Relaxed structures: La3NTeSe

Films of La3NTeSe with (010) faces were cut to different thicknesses. Each has the bulk's composition, and bare surfaces. Indices refer to the conventional cell of the ordered crystal (P21/m). The in-plane lattice was held at the bulk's, and all atoms relaxed.

La3NTeSe (P21/m), relaxed in PBEsol:
{"group": "P2_1/m", "cell": {"a": 9.064, "b": 4.187, "c": 9.449, "beta": 99.55}, "sites": [["La", "2e", 0.0787, 0.75, 0.3515], ["La", "2e", 0.3364, 0.75, 0.9892], ["La", "2e", 0.3875, 0.25, 0.6586], ["N", "2e", 0.4154, 0.25, 0.8998], ["Se", "2e", 0.1545, 0.75, 0.6705], ["Te", "2e", 0.3277, 0.25, 0.2873]]}

The (010) surface of La3NTeSe (P21/m), 4.2 Å film, relaxed in r2SCAN:
12
Lattice="9.612 -0.0053 0 -1.5356 9.0912 0 0 0 15.0936" pbc="T T F"
La 6.063 3.96 5.7
Te 2.691 4.123 6.242
N 8.041 4.495 6.36
Se 6.416 1.116 6.69
La 4.069 7.243 6.901
La -0.264 2.919 7.256
La 8.34 6.167 7.838
La 4.007 1.843 8.192
Se 1.66 7.97 8.404
N 0.035 4.591 8.733
Te 5.386 4.963 8.851
La 2.014 5.126 9.394

The (010) surface of La3NTeSe (P21/m), 4.2 Å film, relaxed in PBEsol:
12
Lattice="9.4495 0.0003 0 -1.5044 8.938 0 0 0 15.0936" pbc="T T F"
La 5.923 3.89 5.726
Te 2.641 4.097 6.287
N 7.902 4.454 6.368
Se 6.337 1.099 6.659
La 3.989 7.143 6.922
La -0.253 2.859 7.223
La 8.199 6.079 7.87
La 3.956 1.795 8.172
Se 1.608 7.839 8.434
N 0.043 4.484 8.726
Te 5.304 4.842 8.806
La 2.023 5.048 9.367

The (010) surface of La3NTeSe (P21/m), 6.3 Å film, relaxed in r2SCAN:
18
Lattice="9.612 -0.0053 0 -1.5356 9.0912 0 0 0 17.1872" pbc="T T F"
Se 1.85 7.609 6.336
La 5.819 3.578 6.432
Te 2.449 3.006 6.487
La -0.856 6.009 6.633
N 7.914 3.94 6.654
La 4.605 8.238 6.713
La 3.17 0.672 8.594
Se 6.148 1.477 8.594
La 9.013 3.037 8.594
N 0.086 5.368 8.594
La 2.4 5.523 8.594
Te 5.854 6.037 8.594
N 7.914 3.94 10.534
La 4.605 8.238 10.475
La -0.856 6.009 10.554
Te 2.449 3.006 10.7
La 5.819 3.578 10.755
Se 1.85 7.609 10.851

The (010) surface of La3NTeSe (P21/m), 6.3 Å film, relaxed in PBEsol:
18
Lattice="9.4495 0.0003 0 -1.5044 8.938 0 0 0 17.1872" pbc="T T F"
Se 1.799 7.495 6.361
Te 2.38 2.971 6.519
La 5.684 3.489 6.489
La -0.834 5.899 6.636
N 7.786 3.859 6.671
La 4.528 8.116 6.71
La 3.167 0.669 8.594
Se 6.089 1.429 8.594
La 8.883 2.981 8.594
N 0.072 5.286 8.594
La 2.396 5.464 8.594
Te 5.802 5.972 8.594
N 7.786 3.859 10.517
La 4.528 8.116 10.477
La -0.834 5.899 10.551
Te 2.38 2.971 10.668
La 5.684 3.489 10.698
Se 1.799 7.495 10.826

The (010) surface of La3NTeSe (P21/m), 8.4 Å film, relaxed in r2SCAN:
24
Lattice="9.612 -0.0053 0 -1.5356 9.0912 0 0 0 19.2808" pbc="T T F"
La 5.736 3.668 6.393
Se 1.679 7.627 6.355
Te 2.388 3.018 6.535
N 7.801 4.16 6.617
La 4.436 8.255 6.642
La 8.533 6.275 6.869
Se 6.231 1.477 8.401
La 9.002 3.133 8.377
La 3.274 0.668 8.615
La 2.273 5.612 8.564
Te 5.64 6.069 8.571
N -0.01 5.422 8.654
N 8.086 3.664 10.626
Te 2.436 3.016 10.71
La 5.803 3.474 10.717
La 4.803 8.418 10.665
La -0.926 5.953 10.904
Se 1.845 7.609 10.88
La -0.456 2.811 12.412
La 3.641 0.831 12.638
N 0.276 4.926 12.664
Te 5.689 6.068 12.746
Se 6.398 1.459 12.926
La 2.341 5.418 12.887

The (010) surface of La3NTeSe (P21/m), 8.4 Å film, relaxed in PBEsol:
24
Lattice="9.4495 0.0003 0 -1.5044 8.938 0 0 0 19.2808" pbc="T T F"
Se 1.706 7.499 6.408
Te 2.286 2.947 6.548
La 5.581 3.544 6.493
N 7.655 4.055 6.655
La 4.427 8.158 6.677
La -1.034 6.14 6.87
La 8.836 3.051 8.421
Se 6.094 1.439 8.497
La 3.185 0.67 8.612
La 2.288 5.486 8.569
Te 5.592 5.987 8.572
N -0.007 5.315 8.653
N 7.952 3.624 10.628
Te 2.353 2.951 10.709
La 5.657 3.453 10.712
La 4.76 8.269 10.668
Se 1.851 7.5 10.784
La -0.891 5.887 10.86
La -0.47 2.798 12.411
La 3.518 0.78 12.604
N 0.29 4.883 12.626
Te 5.659 5.991 12.733
La 2.364 5.394 12.788
Se 6.239 1.44 12.872
